AgPtAu6 (I4/mmm)

This crystal was derived from MgPtAu6 (I4/mmm) by replacing Mg by Ag.

The geometry is from r2SCAN (VASP, 450 eV cutoff) under symmetry constraints. Values from PBEsol (VASP), the machine-learned potential MACE-MPA-0 and MS0 (VASP) follow a separate relaxation.

Computing times, on virtual CPUs of a shared AMD EPYC server
Method | k-points | One run
r2SCAN (VASP) | 9×9×9 | 5.2 min on 2 CPUs
PBEsol (VASP) | 9×9×9 | 3.1 min on 1 CPU
r2SCAN+rVV10 (VASP) | 9×9×9 | 5.5 min on 2 CPUs
MS0 (VASP) | 9×9×9 | 4 min on 2 CPUs
MACE-MPA-0 | n/a | under 1 s on 1 CPU
One run is the wall time to compute the 8-atom cell from scratch, at fixed geometry with those k-points, plus any analysis of its bands, orbitals and charges, which differs between methods.

MS0 is the first meta-GGA “made simple”. The density of states is a broadened average over interpolated bands, and can be 20% or more from the value at the Fermi level itself.

data_AgPtAu6
_symmetry_space_group_name_H-M 'I4/mmm'
_symmetry_Int_Tables_number 139
_cell_length_a 4.169
_cell_length_b 4.169
_cell_length_c 15.851
_cell_angle_alpha 90
_cell_angle_beta 90
_cell_angle_gamma 90
loop_
_atom_site_label
_atom_site_fract_x
_atom_site_fract_y
_atom_site_fract_z
Ag1 0 0 0
Pt1 0 0 0.5
Au1 0 0 0.2514
Au2 0 0.5 0.1225

At 0 K, MACE-MPA-0 finds no imaginary vibration in a supercell of 32 atoms.

Formation energy (eV/atom): r2SCAN gives −0.016, PBEsol gives −0.005, MACE-MPA-0 gives −0.005, MS0 gives 0.002
Volume per atom (Å³): r2SCAN gives 17.22, PBEsol gives 16.65, MACE-MPA-0 gives 17.68, MS0 gives 16.48
Bulk modulus (GPa): r2SCAN gives 159, PBEsol gives 179, MACE-MPA-0 gives 139
Density of states at E_F (states/eV per atom): r2SCAN gives 0.30, PBEsol gives 0.33, MS0 gives 0.33
Shear modulus (GPa): r2SCAN gives 26, PBEsol gives 31, MACE-MPA-0 gives 27
Debye temperature from elasticity (K): r2SCAN gives 157, PBEsol gives 170, MACE-MPA-0 gives 160

It has no band gap in r2SCAN, and the states at the Fermi level are mainly Au d and Pt d.